Relaxed structures: HfGe

In HfGe, every Hf atom was replaced by Ti, Zr or Nb. Each began in the structure of HfGe, and the atoms and the lattice relaxed within its symmetry.

HfGe (P63/mmc), relaxed in r2SCAN (our DFT code):
{"group": "P6_3/mmc", "cell": {"a": 4.014, "c": 5.634}, "sites": [["Ge", "2a", 0, 0, 0], ["Hf", "2c", "1/3", "2/3", 0.25]]}

HfGe (P63/mmc), relaxed in PBEsol (our DFT code):
{"group": "P6_3/mmc", "cell": {"a": 3.994, "c": 5.575}, "sites": [["Ge", "2a", 0, 0, 0], ["Hf", "2c", "1/3", "2/3", 0.25]]}

HfGe (P63/mmc), relaxed in LDA (Quantum ESPRESSO):
{"group": "P6_3/mmc", "cell": {"a": 3.955, "c": 5.537}, "sites": [["Ge", "2a", 0, 0, 0], ["Hf", "2c", "1/3", "2/3", 0.25]]}

HfGe (P63/mmc), relaxed in TM (VASP):
{"group": "P6_3/mmc", "cell": {"a": 3.99, "c": 5.554}, "sites": [["Ge", "2a", 0, 0, 0], ["Hf", "2c", "1/3", "2/3", 0.25]]}

HfGe (P63/mmc), relaxed in rSCAN (GPAW):
{"group": "P6_3/mmc", "cell": {"a": 4.014, "c": 5.622}, "sites": [["Ge", "2a", 0, 0, 0], ["Hf", "2c", "1/3", "2/3", 0.25]]}

TiGe (P63/mmc), relaxed in r2SCAN (our DFT code):
{"group": "P6_3/mmc", "cell": {"a": 3.857, "c": 5.387}, "sites": [["Ge", "2a", 0, 0, 0], ["Ti", "2c", "1/3", "2/3", 0.25]]}

TiGe (P63/mmc), relaxed in PBEsol (our DFT code):
{"group": "P6_3/mmc", "cell": {"a": 3.825, "c": 5.352}, "sites": [["Ge", "2a", 0, 0, 0], ["Ti", "2c", "1/3", "2/3", 0.25]]}

TiGe (P63/mmc), relaxed in LDA (Quantum ESPRESSO):
{"group": "P6_3/mmc", "cell": {"a": 3.784, "c": 5.31}, "sites": [["Ge", "2a", 0, 0, 0], ["Ti", "2c", "1/3", "2/3", 0.25]]}

TiGe (P63/mmc), relaxed in TM (VASP):
{"group": "P6_3/mmc", "cell": {"a": 3.845, "c": 5.332}, "sites": [["Ge", "2a", 0, 0, 0], ["Ti", "2c", "1/3", "2/3", 0.25]]}

TiGe (P63/mmc), relaxed in rSCAN (GPAW):
{"group": "P6_3/mmc", "cell": {"a": 3.848, "c": 5.375}, "sites": [["Ge", "2a", 0, 0, 0], ["Ti", "2c", "1/3", "2/3", 0.25]]}

ZrGe (P63/mmc), relaxed in r2SCAN (our DFT code):
{"group": "P6_3/mmc", "cell": {"a": 4.063, "c": 5.698}, "sites": [["Ge", "2a", 0, 0, 0], ["Zr", "2c", "1/3", "2/3", 0.25]]}

ZrGe (P63/mmc), relaxed in PBEsol (our DFT code):
{"group": "P6_3/mmc", "cell": {"a": 4.035, "c": 5.623}, "sites": [["Ge", "2a", 0, 0, 0], ["Zr", "2c", "1/3", "2/3", 0.25]]}

ZrGe (P63/mmc), relaxed in LDA (Quantum ESPRESSO):
{"group": "P6_3/mmc", "cell": {"a": 4.0, "c": 5.588}, "sites": [["Ge", "2a", 0, 0, 0], ["Zr", "2c", "1/3", "2/3", 0.25]]}

ZrGe (P63/mmc), relaxed in TM (VASP):
{"group": "P6_3/mmc", "cell": {"a": 4.042, "c": 5.612}, "sites": [["Ge", "2a", 0, 0, 0], ["Zr", "2c", "1/3", "2/3", 0.25]]}

ZrGe (P63/mmc), relaxed in rSCAN (GPAW):
{"group": "P6_3/mmc", "cell": {"a": 4.057, "c": 5.678}, "sites": [["Ge", "2a", 0, 0, 0], ["Zr", "2c", "1/3", "2/3", 0.25]]}

NbGe (P63/mmc), unstable to distortion according to a learned potential, relaxed in r2SCAN (our DFT code):
{"group": "P6_3/mmc", "cell": {"a": 3.91, "c": 5.465}, "sites": [["Ge", "2a", 0, 0, 0], ["Nb", "2c", "1/3", "2/3", 0.25]]}

NbGe (P63/mmc), unstable to distortion according to a learned potential, relaxed in PBEsol (our DFT code):
{"group": "P6_3/mmc", "cell": {"a": 3.884, "c": 5.422}, "sites": [["Ge", "2a", 0, 0, 0], ["Nb", "2c", "1/3", "2/3", 0.25]]}

NbGe (P63/mmc), unstable to distortion according to a learned potential, relaxed in LDA (Quantum ESPRESSO):
{"group": "P6_3/mmc", "cell": {"a": 3.849, "c": 5.398}, "sites": [["Ge", "2a", 0, 0, 0], ["Nb", "2c", "1/3", "2/3", 0.25]]}

NbGe (P63/mmc), unstable to distortion according to a learned potential, relaxed in TM (VASP):
{"group": "P6_3/mmc", "cell": {"a": 3.904, "c": 5.378}, "sites": [["Ge", "2a", 0, 0, 0], ["Nb", "2c", "1/3", "2/3", 0.25]]}

NbGe (P63/mmc), unstable to distortion according to a learned potential, relaxed in rSCAN (GPAW):
{"group": "P6_3/mmc", "cell": {"a": 3.898, "c": 5.459}, "sites": [["Ge", "2a", 0, 0, 0], ["Nb", "2c", "1/3", "2/3", 0.25]]}

NbGe (P63/mmc), held on the lattice of HfGe, relaxed in r2SCAN (our DFT code):
{"group": "P6_3/mmc", "cell": {"a": 4.014, "c": 5.634}, "sites": [["Ge", "2a", 0, 0, 0], ["Nb", "2c", "1/3", "2/3", 0.25]]}

NbGe (P63/mmc), held on the lattice of HfGe, relaxed in PBEsol (our DFT code):
{"group": "P6_3/mmc", "cell": {"a": 3.994, "c": 5.576}, "sites": [["Ge", "2a", 0, 0, 0], ["Nb", "2c", "1/3", "2/3", 0.25]]}

NbGe (P63/mmc), held on the lattice of HfGe, relaxed in LDA (Quantum ESPRESSO):
{"group": "P6_3/mmc", "cell": {"a": 3.955, "c": 5.537}, "sites": [["Ge", "2a", 0, 0, 0], ["Nb", "2c", "1/3", "2/3", 0.25]]}

NbGe (P63/mmc), held on the lattice of HfGe, relaxed in TM (VASP):
{"group": "P6_3/mmc", "cell": {"a": 3.991, "c": 5.544}, "sites": [["Ge", "2a", 0, 0, 0], ["Nb", "2c", "1/3", "2/3", 0.25]]}

NbGe (P63/mmc), held on the lattice of HfGe, relaxed in rSCAN (GPAW):
{"group": "P6_3/mmc", "cell": {"a": 4.014, "c": 5.622}, "sites": [["Ge", "2a", 0, 0, 0], ["Nb", "2c", "1/3", "2/3", 0.25]]}
